Relaxed structures: Rh2Ga2Ge

In Rh2Ga2Ge, every Rh atom was replaced by Cu, Ru or Pd. Each began in the structure of Rh2Ga2Ge, and the atoms and the lattice relaxed within its symmetry.

Rh2Ga2Ge (P-3m1), relaxed in LDA (VASP):
{"group": "P-3m1", "cell": {"a": 4.107, "c": 5.173}, "sites": [["Ga", "2d", "1/3", "2/3", 0.6313], ["Ge", "1a", 0, 0, 0], ["Rh", "2d", "1/3", "2/3", 0.1498]]}

Rh2Ga2Ge (P-3m1), relaxed in vdW-DF3-opt2 (Quantum ESPRESSO):
{"group": "P-3m1", "cell": {"a": 4.121, "c": 5.332}, "sites": [["Ga", "2d", "1/3", "2/3", 0.6287], ["Ge", "1a", 0, 0, 0], ["Rh", "2d", "1/3", "2/3", 0.153]]}

Cu2Ga2Ge (P-3m1), unstable to distortion according to a learned potential, relaxed in PBEsol (our DFT code) (doubtful: two programs disagree under PBEsol):
{"group": "P-3m1", "cell": {"a": 4.139, "c": 5.173}, "sites": [["Cu", "2d", "1/3", "2/3", 0.1582], ["Ga", "2d", "1/3", "2/3", 0.6398], ["Ge", "1a", 0, 0, 0]]}

Cu2Ga2Ge (P-3m1), unstable to distortion according to a learned potential, relaxed in LDA (VASP):
{"group": "P-3m1", "cell": {"a": 4.095, "c": 5.138}, "sites": [["Cu", "2d", "1/3", "2/3", 0.1611], ["Ga", "2d", "1/3", "2/3", 0.6401], ["Ge", "1a", 0, 0, 0]]}

Cu2Ga2Ge (P-3m1), unstable to distortion according to a learned potential, relaxed in r2SCAN+D3(BJ)-ATM (our DFT code):
{"group": "P-3m1", "cell": {"a": 4.122, "c": 5.191}, "sites": [["Cu", "2d", "1/3", "2/3", 0.1612], ["Ga", "2d", "1/3", "2/3", 0.6393], ["Ge", "1a", 0, 0, 0]]}

Cu2Ga2Ge (P-3m1), unstable to distortion according to a learned potential, relaxed in HSE06 (our DFT code):
{"group": "P-3m1", "cell": {"a": 4.182, "c": 5.271}, "sites": [["Cu", "2d", "1/3", "2/3", 0.1573], ["Ga", "2d", "1/3", "2/3", 0.6387], ["Ge", "1a", 0, 0, 0]]}

Cu2Ga2Ge (P-3m1), unstable to distortion according to a learned potential, relaxed in HISS (our DFT code):
{"group": "P-3m1", "cell": {"a": 4.17, "c": 5.22}, "sites": [["Cu", "2d", "1/3", "2/3", 0.1548], ["Ga", "2d", "1/3", "2/3", 0.6378], ["Ge", "1a", 0, 0, 0]]}

Ru2Ga2Ge (P-3m1), relaxed in LDA (VASP):
{"group": "P-3m1", "cell": {"a": 4.13, "c": 5.11}, "sites": [["Ga", "2d", "1/3", "2/3", 0.6264], ["Ge", "1a", 0, 0, 0], ["Ru", "2d", "1/3", "2/3", 0.1384]]}

Ru2Ga2Ge (P-3m1), relaxed in r2SCAN+D3(BJ)-ATM (our DFT code):
{"group": "P-3m1", "cell": {"a": 4.149, "c": 5.152}, "sites": [["Ga", "2d", "1/3", "2/3", 0.6253], ["Ge", "1a", 0, 0, 0], ["Ru", "2d", "1/3", "2/3", 0.1382]]}

Ru2Ga2Ge (P-3m1), relaxed in HSE06 (our DFT code):
{"group": "P-3m1", "cell": {"a": 4.147, "c": 5.156}, "sites": [["Ga", "2d", "1/3", "2/3", 0.6263], ["Ge", "1a", 0, 0, 0], ["Ru", "2d", "1/3", "2/3", 0.1373]]}

Ru2Ga2Ge (P-3m1), relaxed in HISS (our DFT code):
{"group": "P-3m1", "cell": {"a": 4.125, "c": 5.129}, "sites": [["Ga", "2d", "1/3", "2/3", 0.6257], ["Ge", "1a", 0, 0, 0], ["Ru", "2d", "1/3", "2/3", 0.137]]}

Pd2Ga2Ge (P-3m1), relaxed in PBEsol (our DFT code):
{"group": "P-3m1", "cell": {"a": 4.25, "c": 5.212}, "sites": [["Ga", "2d", "1/3", "2/3", 0.6376], ["Ge", "1a", 0, 0, 0], ["Pd", "2d", "1/3", "2/3", 0.157]]}

Pd2Ga2Ge (P-3m1), relaxed in LDA (VASP):
{"group": "P-3m1", "cell": {"a": 4.219, "c": 5.17}, "sites": [["Ga", "2d", "1/3", "2/3", 0.6379], ["Ge", "1a", 0, 0, 0], ["Pd", "2d", "1/3", "2/3", 0.1581]]}

Pd2Ga2Ge (P-3m1), relaxed in vdW-DF3-opt2 (Quantum ESPRESSO):
{"group": "P-3m1", "cell": {"a": 4.277, "c": 5.268}, "sites": [["Ga", "2d", "1/3", "2/3", 0.6374], ["Ge", "1a", 0, 0, 0], ["Pd", "2d", "1/3", "2/3", 0.1584]]}

Pd2Ga2Ge (P-3m1), relaxed in r2SCAN+D3(BJ)-ATM (our DFT code):
{"group": "P-3m1", "cell": {"a": 4.243, "c": 5.235}, "sites": [["Ga", "2d", "1/3", "2/3", 0.6376], ["Ge", "1a", 0, 0, 0], ["Pd", "2d", "1/3", "2/3", 0.1604]]}

Pd2Ga2Ge (P-3m1), relaxed in HSE06 (our DFT code):
{"group": "P-3m1", "cell": {"a": 4.276, "c": 5.234}, "sites": [["Ga", "2d", "1/3", "2/3", 0.6373], ["Ge", "1a", 0, 0, 0], ["Pd", "2d", "1/3", "2/3", 0.1567]]}

Pd2Ga2Ge (P-3m1), relaxed in HISS (our DFT code):
{"group": "P-3m1", "cell": {"a": 4.257, "c": 5.214}, "sites": [["Ga", "2d", "1/3", "2/3", 0.6372], ["Ge", "1a", 0, 0, 0], ["Pd", "2d", "1/3", "2/3", 0.1569]]}

Cu2Ga2Ge (P-3m1), held on the lattice of Rh2Ga2Ge, relaxed in r2SCAN (our DFT code):
{"group": "P-3m1", "cell": {"a": 4.134, "c": 5.237}, "sites": [["Cu", "2d", "1/3", "2/3", 0.1625], ["Ga", "2d", "1/3", "2/3", 0.6398], ["Ge", "1a", 0, 0, 0]]}

Cu2Ga2Ge (P-3m1), held on the lattice of Rh2Ga2Ge, relaxed in PBEsol (our DFT code):
{"group": "P-3m1", "cell": {"a": 4.129, "c": 5.211}, "sites": [["Cu", "2d", "1/3", "2/3", 0.1598], ["Ga", "2d", "1/3", "2/3", 0.6399], ["Ge", "1a", 0, 0, 0]]}

Cu2Ga2Ge (P-3m1), held on the lattice of Rh2Ga2Ge, relaxed in LDA (VASP):
{"group": "P-3m1", "cell": {"a": 4.107, "c": 5.173}, "sites": [["Cu", "2d", "1/3", "2/3", 0.1622], ["Ga", "2d", "1/3", "2/3", 0.6406], ["Ge", "1a", 0, 0, 0]]}

Cu2Ga2Ge (P-3m1), held on the lattice of Rh2Ga2Ge, relaxed in r2SCAN+D3(BJ)-ATM (our DFT code):
{"group": "P-3m1", "cell": {"a": 4.121, "c": 5.223}, "sites": [["Cu", "2d", "1/3", "2/3", 0.1624], ["Ga", "2d", "1/3", "2/3", 0.6395], ["Ge", "1a", 0, 0, 0]]}

Cu2Ga2Ge (P-3m1), held on the lattice of Rh2Ga2Ge, relaxed in HSE06 (our DFT code):
{"group": "P-3m1", "cell": {"a": 4.128, "c": 5.212}, "sites": [["Cu", "2d", "1/3", "2/3", 0.1571], ["Ga", "2d", "1/3", "2/3", 0.6377], ["Ge", "1a", 0, 0, 0]]}

Cu2Ga2Ge (P-3m1), held on the lattice of Rh2Ga2Ge, relaxed in HISS (our DFT code):
{"group": "P-3m1", "cell": {"a": 4.108, "c": 5.183}, "sites": [["Cu", "2d", "1/3", "2/3", 0.1559], ["Ga", "2d", "1/3", "2/3", 0.637], ["Ge", "1a", 0, 0, 0]]}
